Crystal record: GeInGaSe4 (I-4m2)

GeInGaSe4 was derived from GeBiSbTe4 (I-4m2; itself made from GeSb2Te4 by substitution) by replacing Te by Se, then replacing Sb by Ga, then replacing Bi by In.

PBE: plane-wave DFT, gave the structure
PET-OMat-S: machine-learned potential, relaxed for itself
r2SCAN: meta-GGA DFT, at the PBE geometry

Computing times, on virtual CPUs of a shared Intel Xeon (Granite Rapids) server
Method | k-points | One run
PBE | 9×9×9 | 3 min on 1 CPU
r2SCAN | 9×9×9 | 3.3 min on 1 CPU
PET-OMat-S | n/a | under 1 s on 1 CPU
One run is the wall time to compute the 7-atom cell from scratch, at fixed geometry with those k-points, plus any analysis of its bands, orbitals and charges, which differs between methods.

A machine-learned potential finds that this structure, once disturbed, distorts and gains at least 128 meV per atom. The density of states is a broadened average over interpolated bands, and can be 20% or more from the value at the Fermi level itself.

The crystal is tetragonal (I-4m2). Its primitive cell in fractional coordinates:
a, b, c = 6.632, 6.632, 6.632 Å; α, β, γ = 129.88°, 129.88°, 73.6°
Ge 0 0 0
Ga 0.5 0.5 0
Se 0.5025 0.0025 0.5
Se 0.2569 0.2569 0
Se 0.9975 0.4975 0.5
Se 0.7431 0.7431 0
In 0.25 0.75 0.5

Property | PBE | PET-OMat-S | r2SCAN
Formation energy (eV/atom) | −0.268 | −0.277 | n/a
Volume per atom (Å³) | 23.94 | 24.22 | n/a
Density of states at E_F (states/eV per atom) | 0.34 | n/a | 0.27

It has no band gap in PBE, and the states at the Fermi level are mainly Se p.

At 0 K, PET-OMat-S finds it unstable, with imaginary vibration at the zone centre (down to 109i cm⁻¹).